Relaxed structures: Se5S

In Se5S, one Se atom in 30 (site 1 of 3) was replaced by P, Br or Sb. All runs used one cell of 36 atoms, in which the atoms and the lattice relaxed.

P substituting for Se (site 1 of 3) in Se5S (C2), 1 in 30, relaxed in PBE+D3(BJ) (VASP):
36
Lattice="1.8546 6.1736 5.8368 -1.7425 6.1852 -5.882 -12.0249 -0.1041 -0.7444" pbc="T T T"
Se -11.702 6.573 -4.01
Se -5.719 4.561 -3.454
Se -9.837 5.035 -3.542
Se -9.838 9.14 -3.545
Se -5.695 8.715 -3.45
Se -8.006 6.587 -3.155
Se -3.845 7.155 -3.119
Se -2.019 4.567 -2.753
Se -2.008 8.702 -2.762
Se -7.741 2.508 -0.752
S -11.9 3.068 -0.785
S -11.75 11.388 -0.781
Se -7.742 6.613 -0.708
Se -8.109 11.038 -0.704
P -10.174 0.321 -0.467
Se -10.177 4.496 -0.455
Se -10.193 8.592 -0.469
S -5.971 1.124 -0.378
S -5.929 5.256 -0.376
S -5.942 9.407 -0.363
Se -1.701 0.485 -0.338
Se -1.72 4.53 -0.34
Se -1.74 8.72 -0.336
Se -4.15 6.612 -0.058
Se -4.178 2.473 -0.018
S 0.058 7.334 -0.016
Se -4.198 10.686 -0.049
Se -9.942 4.512 1.968
Se -9.884 8.65 1.951
Se -8.02 7.096 2.303
Se -3.894 6.628 2.369
Se -6.174 8.663 2.646
Se -2.025 5.082 2.741
Se -1.998 9.174 2.729
Se -6.342 4.576 2.773
Se -0.18 6.645 3.094

Br substituting for Se (site 1 of 3) in Se5S (C2), 1 in 30, spin-polarized, relaxed in PBE+D3(BJ) (VASP):
36
Lattice="1.8451 6.2084 5.8117 -1.7642 6.2942 -5.926 -12.2457 -0.0741 -0.6944" pbc="T T T"
Se -11.885 6.735 -3.612
Se -5.774 8.828 -3.577
Se -5.787 4.64 -3.55
Se -10.039 5.209 -3.403
Se -3.952 7.252 -3.208
Se -8.156 6.715 -3.124
Se -2.05 4.683 -2.862
Se -2.07 8.763 -2.847
Se -7.809 2.701 -0.785
S -12.167 7.32 -0.813
Se -7.822 10.829 -0.769
S -12.206 3.271 -0.734
Se -7.863 6.699 -0.705
S -6.051 9.475 -0.481
Se -1.872 0.321 -0.378
S -6.07 1.318 -0.413
Se -1.761 4.668 -0.42
S -6.063 5.357 -0.406
Se -10.383 8.737 -0.438
Se -1.791 8.696 -0.431
Se -10.414 4.613 -0.338
Se -4.248 10.846 -0.163
S -0.297 11.292 -0.188
Br -10.294 0.522 -0.139
Se -4.234 2.61 -0.077
Se -4.26 6.716 -0.094
Se -10.09 8.724 1.985
Se -10.171 4.562 2.105
Se -3.99 6.709 2.326
Se -8.257 3.072 2.405
Se -8.219 7.234 2.416
Se -6.332 8.793 2.639
Se -2.066 9.34 2.638
Se -6.394 4.592 2.746
Se -2.16 5.146 2.667
Se -0.289 6.646 2.992

Sb substituting for Se (site 1 of 3) in Se5S (C2), 1 in 30, relaxed in PBE+D3(BJ) (VASP):
36
Lattice="1.8642 6.1921 5.9003 -1.7847 6.1478 -5.8759 -12.1484 -0.0767 -0.764" pbc="T T T"
Se -11.833 6.566 -3.759
Se -5.767 4.528 -3.468
Se -9.941 5.056 -3.538
Se -9.994 9.14 -3.499
Se -5.764 8.682 -3.421
Se -8.1 6.596 -3.161
Se -3.91 7.122 -3.101
Se -2.047 4.552 -2.744
Se -2.048 8.633 -2.698
Se -7.762 2.548 -0.802
S -12.049 3.103 -0.765
Se -7.818 6.618 -0.73
Se -8.191 11.019 -0.706
Sb -10.258 0.591 -0.556
Se -1.807 0.466 -0.35
S -6.007 1.15 -0.396
Se -10.298 4.502 -0.431
S -6.008 5.268 -0.369
Se -10.358 8.634 -0.401
Se -1.791 4.558 -0.335
Se -1.802 8.656 -0.254
S -5.942 9.286 -0.276
Se -4.229 2.516 0.004
Se -4.195 6.594 -0.045
Se -4.244 10.629 0
S 0.028 11.405 -0.007
S 0.016 7.325 0.116
Se -10.062 4.533 2.002
Se -10.002 8.694 2.012
Se -8.084 7.161 2.281
Se -3.932 6.604 2.387
Se -6.192 8.712 2.629
Se -6.414 4.586 2.775
Se -2.057 5.082 2.752
Se -2.035 9.178 2.802
Se -0.229 6.652 3.134
